Relaxed structures: WMo

Films of WMo with (001) faces were cut to different thicknesses. Each has the bulk's composition, and bare surfaces. Indices refer to the conventional cell of the ordered crystal (Pmmm). On the cubic axes of the simpler crystal in which Mo and W aren't told apart, (001) is of the type {110}. The in-plane lattice was held at the bulk's, and all atoms relaxed.

The (001) surface of WMo (Pmmm), 4.4 Å film, relaxed in PBEsol (VASP):
4
Lattice="3.1416 0 0 0 4.4465 0 0 0 15.2235" pbc="T T F"
Mo 1.571 0 6.545
W 0 2.223 6.649
W 0 0 8.575
Mo 1.571 2.223 8.678

The (001) surface of WMo (Pmmm), 6.7 Å film, relaxed in PBEsol (VASP):
6
Lattice="3.1416 0 0 0 4.4465 0 0 0 17.447" pbc="T T F"
Mo 1.571 0 6.553
W 0 2.223 6.599
W 0 0 8.724
Mo 1.571 2.223 8.724
W 0 2.223 10.848
Mo 1.571 0 10.894

The (001) surface of WMo (Pmmm), 15.6 Å film, relaxed in PBEsol (VASP):
14
Lattice="3.1416 0 0 0 4.4465 0 0 0 26.3444" pbc="T T F"
Mo 1.571 0 6.563
W 0 2.223 6.608
W 0 0 8.707
Mo 1.571 2.223 8.721
Mo 1.571 0 10.946
W 0 2.223 10.945
Mo 0 0 13.172
W 1.571 2.223 13.172
Mo 1.571 0 15.398
W 0 2.223 15.399
W 0 0 17.638
Mo 1.571 2.223 17.623
W 0 2.223 19.736
Mo 1.571 0 19.781
